Relaxed structures: BaMgSTe

In BaMgSTe, every S atom was replaced by O or Se. Each began in the structure of BaMgSTe, and the atoms and the lattice relaxed within its symmetry.

BaMgSeTe (R3m), held on the lattice of BaMgSTe, relaxed in PBE (Quantum ESPRESSO):
{"group": "R3m", "cell": {"a": 4.39, "c": 21.471}, "sites": [["Ba", "3a", 0, 0, 0.0064], ["Mg", "3a", 0, 0, 0.4966], ["Se", "3a", 0, 0, 0.7635], ["Te", "3a", 0, 0, 0.2335]]}
